Relaxed structures: SnGeSiN4

In SnGeSiN4, a fraction x of the Sn atoms was replaced by Hf. Every composition used one cell of 14 atoms with 2 of these sites, and the atoms and the lattice relaxed.

HfSnGe2Si2N8 (Pm), relaxed in PBE (VASP):
{"group": "Pm", "cell": {"a": 8.207, "b": 3.136, "c": 8.223, "beta": 118.13}, "sites": [["Ge", "1a", 0.6033, 0, 0.7881], ["Ge", "1b", 0.3976, 0.5, 0.2172], ["Hf", "1a", 0.1588, 0, 0.4177], ["N", "1a", 0.0141, 0, 0.6587], ["N", "1a", 0.324, 0, 0.2891], ["N", "1a", 0.3512, 0, 0.6941], ["N", "1a", 0.7009, 0, 0.0438], ["N", "1b", 0.2904, 0.5, 0.9572], ["N", "1b", 0.6531, 0.5, 0.3106], ["N", "1b", 0.6795, 0.5, 0.7204], ["N", "1b", 0.9898, 0.5, 0.3167], ["Si", "1a", 0.2465, 0, 0.8337], ["Si", "1b", 0.7546, 0.5, 0.1668], ["Sn", "1b", 0.8362, 0.5, 0.5861]]}

HfGeSiN4 (P21/m), unstable to distortion according to a learned potential, relaxed in PBE (VASP):
{"group": "P2_1/m", "cell": {"a": 8.074, "b": 3.138, "c": 8.156, "beta": 116.04}, "sites": [["Ge", "2e", 0.3881, 0.75, 0.214], ["Hf", "2e", 0.1542, 0.25, 0.4297], ["N", "2e", 0.0208, 0.25, 0.6637], ["N", "2e", 0.2878, 0.75, 0.9574], ["N", "2e", 0.3092, 0.25, 0.2847], ["N", "2e", 0.3585, 0.25, 0.6957], ["Si", "2e", 0.2489, 0.25, 0.8363]]}
